Crystal record: WCo2Cu (P3m1)

WCo2Cu was derived from TiCo2Cu (P3m1; itself made from Ti by substitution) by replacing Ti by W.

Method
PBEsol: plane-wave DFT (VASP), gave the structure
MACE-MPA-0: machine-learned potential, relaxed for itself
r2SCAN: meta-GGA DFT (our DFT code), at the PBEsol geometry

Computing times, on virtual CPUs of a shared Intel Xeon (Granite Rapids) server
Method | k-points | One run
PBEsol (VASP) | 17×17×5 | not given
r2SCAN (our DFT code) | 17×17×5 | 2.9 min on 2 CPUs
MACE-MPA-0 | n/a | under 1 s on 1 CPU
One run is the wall time to compute the 4-atom cell from scratch, at fixed geometry with those k-points, plus any analysis of its bands, orbitals and charges, which differs between methods.

The density of states is a broadened average over interpolated bands, and can be 20% or more from the value at the Fermi level itself. The Fermi velocity is from interpolated bands, which at times puts it 10 to 20% too low. Bulk WCo2Cu was computed with parallel spins. At its relaxed geometry under PBEsol, one antiparallel start ends about 90 meV per magnetic atom higher, and no other order was tried.

Structure
The crystal is trigonal (P3m1). Its primitive cell in extended XYZ format, in Å:
4
Lattice="2.6201 0 0 -1.3101 2.2691 0 0 0 8.2456" pbc="T T T"
W 0 1.513 0.946
Co 0 1.513 5.229
Co 1.31 0.756 7.105
Cu 1.31 0.756 3.211

Stability
At 0 K, MACE-MPA-0 finds no imaginary vibration in a supercell of 64 atoms. In PBEsol it is unstable against its elements.

Properties
Property | PBEsol | MACE-MPA-0 | r2SCAN
Formation energy (eV/atom) | 0.288 | 0.256 | n/a
Spin moment per atom (μB) | 0.59 | n/a | 0.81
Volume per atom (Å³) | 12.26 | 12.70 | n/a
Bulk modulus (GPa) | n/a | 183 | n/a
Density of states at E_F (states/eV per atom) | 1.09 | n/a | 0.86
Mean Fermi velocity (10⁵ m/s) | 2.7 | n/a | 3.1

It has no band gap in PBEsol, and the states at the Fermi level are mainly Co d. The force field EAM disagrees on the bulk modulus, giving 125 GPa.